Computed properties of Mg2GeSiN4 (Pc)

The starting structure is that of MgSiN2 (Pna2_1), with 1/2 of the Si replaced by Ge in one ordered arrangement.

How was it computed?
VASP relaxed the cell in PBE, with PBE PAW potentials (N, Mg, Si, Ge_d), a 520 eV cutoff, Gaussian smearing of 0.02 eV. That geometry also served for the hybrid HSE06@PBE (GPAW). A copy was also relaxed with the machine-learned potential PET-MAD-S 1.6.

Computing times, on virtual CPUs of a shared server
Method | k-points | One run
PBE (VASP) | 7×5×4 | not given
GLLB-SC (GPAW) | 7×5×4 | 2.7 min on 8 CPUs
HSE06@PBE (GPAW) | 4×3×2 | 5.3 min on 4 CPUs
PET-MAD-S 1.6 | n/a | under 1 s on 1 CPU
One run is the wall time to compute the 16-atom cell from scratch, at fixed geometry with those k-points, plus any analysis of its bands, orbitals and charges, which differs between methods.

Where are the atoms?
The crystal is monoclinic, Pc (No. 7), with a = 5.126 Å, b = 5.429 Å, c = 8.325 Å, β = 127.9°. Its sites are N 2a (0.557, 0.157, 0.154), 2a (0.759, 0.634, 0.356), 2a (0.961, 0.195, 0.597), 2a (0.236, 0.304, 0.394); Mg 2a (0.114, 0.169, 0.123), 2a (0.366, 0.661, 0.376); Si 2a (0.875, 0.321, 0.375); Ge 2a (0.625, 0.178, 0.626).

What is known of its stability?
At 0 K, PET-MAD-S 1.6 finds no imaginary vibration in a supercell of 64 atoms.

What does the calculation predict?
Property | Method and value
Band gap (eV) | PBE gives 3.30, HSE06@PBE gives 4.65
Formation energy (eV/atom) | PBE gives −0.884, PET-MAD-S 1.6 gives −1.079
Volume per atom (Å³) | PBE gives 11.43, PET-MAD-S 1.6 gives 11.18
Bulk modulus (GPa) | PET-MAD-S 1.6 gives 167
Harmonic-mean electron mass (m_e) | PBE gives 0.297
Harmonic-mean hole mass (m_e) | PBE gives 1.70

In PBE the gap is indirect; the valence edge is mainly N p.